Relaxed structures: HfO2

In HfO2, every Hf atom was replaced by Ti or W. Each began in the structure of HfO2, and the atoms and the lattice relaxed within its symmetry.

WO2 (Cmcm), relaxed in PBEsol (VASP):
{"group": "Cmcm", "cell": {"a": 5.066, "b": 4.802, "c": 4.765}, "sites": [["O", "8e", 0.2314, 0, 0], ["W", "4c", 0, 0.2775, 0.75]]}

WO2 (Cmc21), held on the lattice of HfO2, relaxed in PBEsol (VASP):
{"group": "Cmc2_1", "cell": {"a": 4.998, "b": 5.205, "c": 5.021}, "sites": [["O", "8b", 0.25, 0.5, 0.5456], ["W", "4a", 0, 0.2501, 0.7959]]}
